Relaxed structures: InGaAl2N4

A uniaxial stress strained InGaAl2N4 along [0001]. Positive strain is tensile. The atoms and the rest of the lattice relaxed, so that the only stress is the imposed one.

InGaAl2N4 (R-3m), relaxed in r2SCAN (VASP):
{"group": "R-3m", "cell": {"a": 2.999, "c": 29.662}, "sites": [["Al", "6c", 0, 0, 0.2467], ["Ga", "3b", 0, 0, 0.5], ["In", "3a", 0, 0, 0], ["N", "6c", 0, 0, 0.125], ["N", "6c", 0, 0, 0.3827]]}

InGaAl2N4 (R-3m), relaxed in PBEsol (VASP):
{"group": "R-3m", "cell": {"a": 3.0, "c": 29.659}, "sites": [["Al", "6c", 0, 0, 0.2468], ["Ga", "3b", 0, 0, 0.5], ["In", "3a", 0, 0, 0], ["N", "6c", 0, 0, 0.125], ["N", "6c", 0, 0, 0.3827]]}

InGaAl2N4 (R-3m), -1% uniaxial strain along [0001], relaxed in r2SCAN (VASP):
{"group": "R-3m", "cell": {"a": 3.003, "c": 29.365}, "sites": [["Al", "6c", 0, 0, 0.2467], ["Ga", "3b", 0, 0, 0.5], ["In", "3a", 0, 0, 0], ["N", "6c", 0, 0, 0.125], ["N", "6c", 0, 0, 0.3827]]}

InGaAl2N4 (R-3m), -1% uniaxial strain along [0001], relaxed in PBEsol (VASP):
{"group": "R-3m", "cell": {"a": 3.005, "c": 29.362}, "sites": [["Al", "6c", 0, 0, 0.2468], ["Ga", "3b", 0, 0, 0.5], ["In", "3a", 0, 0, 0], ["N", "6c", 0, 0, 0.125], ["N", "6c", 0, 0, 0.3826]]}

InGaAl2N4 (R-3m), -2% uniaxial strain along [0001], relaxed in r2SCAN (VASP):
{"group": "R-3m", "cell": {"a": 3.008, "c": 29.069}, "sites": [["Al", "6c", 0, 0, 0.2467], ["Ga", "3b", 0, 0, 0.5], ["In", "3a", 0, 0, 0], ["N", "6c", 0, 0, 0.125], ["N", "6c", 0, 0, 0.3826]]}

InGaAl2N4 (R-3m), -2% uniaxial strain along [0001], relaxed in PBEsol (VASP):
{"group": "R-3m", "cell": {"a": 3.01, "c": 29.066}, "sites": [["Al", "6c", 0, 0, 0.2468], ["Ga", "3b", 0, 0, 0.5], ["In", "3a", 0, 0, 0], ["N", "6c", 0, 0, 0.125], ["N", "6c", 0, 0, 0.3826]]}

InGaAl2N4 (R-3m), -3% uniaxial strain along [0001], relaxed in r2SCAN (VASP):
{"group": "R-3m", "cell": {"a": 3.013, "c": 28.772}, "sites": [["Al", "6c", 0, 0, 0.2467], ["Ga", "3b", 0, 0, 0.5], ["In", "3a", 0, 0, 0], ["N", "6c", 0, 0, 0.125], ["N", "6c", 0, 0, 0.3826]]}

InGaAl2N4 (R-3m), -3% uniaxial strain along [0001], relaxed in PBEsol (VASP):
{"group": "R-3m", "cell": {"a": 3.016, "c": 28.769}, "sites": [["Al", "6c", 0, 0, 0.2468], ["Ga", "3b", 0, 0, 0.5], ["In", "3a", 0, 0, 0], ["N", "6c", 0, 0, 0.125], ["N", "6c", 0, 0, 0.3826]]}

InGaAl2N4 (R-3m), -3% uniaxial strain along [0001], other dimensions held, relaxed in r2SCAN (VASP):
{"group": "R-3m", "cell": {"a": 2.999, "c": 28.772}, "sites": [["Al", "6c", 0, 0, 0.2467], ["Ga", "3b", 0, 0, 0.5], ["In", "3a", 0, 0, 0], ["N", "6c", 0, 0, 0.125], ["N", "6c", 0, 0, 0.3827]]}

InGaAl2N4 (R-3m), -3% uniaxial strain along [0001], other dimensions held, relaxed in PBEsol (VASP):
{"group": "R-3m", "cell": {"a": 3.0, "c": 28.769}, "sites": [["Al", "6c", 0, 0, 0.2467], ["Ga", "3b", 0, 0, 0.5], ["In", "3a", 0, 0, 0], ["N", "6c", 0, 0, 0.1251], ["N", "6c", 0, 0, 0.3826]]}
